Crystal record: MnRh5Ni2 (I4/mmm)

The starting structure is a calculated one from the Alexandria database (agm006012116).

Method
The geometry is from r2SCAN (VASP, 500 eV cutoff) under symmetry constraints. Values from PBEsol (GPAW) and the machine-learned potential PET-OMat-S follow a separate relaxation.

Computing times, on virtual CPUs of a shared AMD EPYC server
Method | k-points | One run
r2SCAN (VASP) | 11×11×11 | not given
PBEsol (GPAW) | 11×11×11 | 19 min on 8 CPUs
v2-sregTM (VASP) | 11×11×11 | not given
PET-OMat-S | n/a | under 1 s on 1 CPU
PBEsol+DMFT (w2dynamics) | 10×10×10 | not given
One run is the wall time to compute the 8-atom cell from scratch, at fixed geometry with those k-points, plus any analysis of its bands, orbitals and charges, which differs between methods. DMFT's k-points and times are for primitive cells, which can have fewer atoms, and one run covers its bands and all the iterations of its loop.

r2SCAN tends to overstate a metal's moments. The formation energy's elemental references include antiferromagnetic fcc Mn. The density of states is a broadened average over interpolated bands, and can be 20% or more from the value at the Fermi level itself. The spins were started parallel, and another order may lie lower.

Structure
data_MnRh5Ni2
_symmetry_space_group_name_H-M 'I4/mmm'
_symmetry_Int_Tables_number 139
_cell_length_a 3.76
_cell_length_b 3.76
_cell_length_c 14.75
_cell_angle_alpha 90
_cell_angle_beta 90
_cell_angle_gamma 90
loop_
_atom_site_label
_atom_site_fract_x
_atom_site_fract_y
_atom_site_fract_z
Mn1 0 0 0
Ni1 0 0 0.2509
Rh1 0 0 0.5
Rh2 0 0.5 0.1311

Properties
Property | r2SCAN | PBEsol | PET-OMat-S
Formation energy (eV/atom) | −0.065 | −0.026 | −0.039
Spin moment per atom (μB) | 0.67 | 0.17 | n/a
Volume per atom (Å³) | 13.03 | 12.67 | 13.10
Bulk modulus (GPa) | n/a | n/a | 123
Density of states at E_F (states/eV per atom) | 1.39 | 1.39 | n/a

It has no band gap in r2SCAN, and the states at the Fermi level are mainly Rh d and Ni d. Dynamical mean-field theory (PBEsol+DMFT in w2dynamics; U = 6 eV and J = 0.76 eV on Mn d; U = 8.5 eV and J = 0.93 eV on Ni d; U = 4.5 eV and J = 0.67 eV on Rh d) describes the paramagnet at 600 K. Such results depend on U and J. The paramagnet is a metal whose carriers scatter off the localised d electrons of Mn, so no mass enhancement is given. It has unscreened d moments of up to 3.4 μB.

Stability
At 0 K, PET-OMat-S finds no imaginary vibration in a supercell of 32 atoms.